Hexagonal Sr5Ga5Si from first principles

Sr5Ga5Si was derived from Sr5Ga5Sn (P-6m2) by replacing Sn by Si.

We optimised the atoms and lattice with plane-wave r2SCAN in VASP, keeping the symmetry. For comparison we relaxed it with PBEsol (VASP) and the machine-learned potential PET-MAD-S 1.6.

Computing times, on virtual CPUs of a shared Intel Xeon server
Method | k-points | One run
r2SCAN (VASP) | 7×7×3 | 3.6 min on 2 CPUs
PBEsol (VASP) | 7×7×3 | 3.5 min on 1 CPU
r2SCAN+rVV10 (VASP) | 7×7×3 | 7.8 min on 2 CPUs
MS-PBEl (VASP) | 7×7×3 | 7.7 min on 1 CPU
PET-MAD-S 1.6 | n/a | under 1 s on 1 CPU
One run is the wall time to compute the 11-atom cell from scratch, at fixed geometry with those k-points, plus any analysis of its bands, orbitals and charges, which differs between methods.

The density of states is a broadened average over interpolated bands, and can be 20% or more from the value at the Fermi level itself. The k-mesh alone can make changes of about 3% in the density of states, so its trend here is hardly resolved.

data_Sr5Ga5Si
_symmetry_space_group_name_H-M 'P-6m2'
_symmetry_Int_Tables_number 187
_cell_length_a 5.694
_cell_length_b 5.694
_cell_length_c 10.408
_cell_angle_alpha 90
_cell_angle_beta 90
_cell_angle_gamma 120
loop_
_atom_site_label
_atom_site_fract_x
_atom_site_fract_y
_atom_site_fract_z
Ga1 0.6667 0.3333 0.3097
Ga2 0.0198 0.5099 0.5
Sr1 0.6667 0.3333 0
Sr2 0 0 0.3228
Sr3 0.3333 0.6667 0.1956
Si1 0 0 0

Method | Formation energy (eV/atom) | Volume per atom (Å³) | Bulk modulus (GPa) | Density of states within 0.4 eV of E_F (states/eV per atom)
r2SCAN | −0.470 | 26.56 | n/a | 0.32
PBEsol | −0.429 | 25.75 | n/a | 0.37
PET-MAD-S 1.6 | −0.496 | 26.62 | 39 | n/a

It has no band gap in r2SCAN, and the states at the Fermi level are mainly Ga p and Sr d.

At 0 K, PET-MAD-S 1.6 finds no imaginary vibration in a supercell of 44 atoms.